Relaxed structures: Cs3FeO4

In Cs3FeO4, every O atom was replaced by S or Se. Each began in the structure of Cs3FeO4, and the atoms and the lattice relaxed within its symmetry.

Cs3FeS4 (I4/mmm), spin-polarized, not the ground state, unstable to distortion according to a learned potential, relaxed in PBEsol (VASP):
{"group": "I4/mmm", "cell": {"a": 7.832, "c": 8.881}, "sites": [["Cs", "2a", 0, 0, 0], ["Cs", "4d", 0, 0.5, 0.25], ["Fe", "2b", 0, 0, 0.5], ["S", "8h", 0.1956, 0.1956, 0.5]]}

Cs3FeS4 (I4/mmm), spin-polarized, not the ground state, unstable to distortion according to a learned potential, relaxed in r2SCAN (VASP):
{"group": "I4/mmm", "cell": {"a": 8.001, "c": 8.891}, "sites": [["Cs", "2a", 0, 0, 0], ["Cs", "4d", 0, 0.5, 0.25], ["Fe", "2b", 0, 0, 0.5], ["S", "8h", 0.1945, 0.1945, 0.5]]}

Cs3FeSe4 (I4/mmm), spin-polarized, not the ground state, unstable to distortion according to a learned potential, relaxed in PBEsol (VASP):
{"group": "I4/mmm", "cell": {"a": 8.137, "c": 9.268}, "sites": [["Cs", "2a", 0, 0, 0], ["Cs", "4d", 0, 0.5, 0.25], ["Fe", "2b", 0, 0, 0.5], ["Se", "8h", 0.1987, 0.1987, 0.5]]}
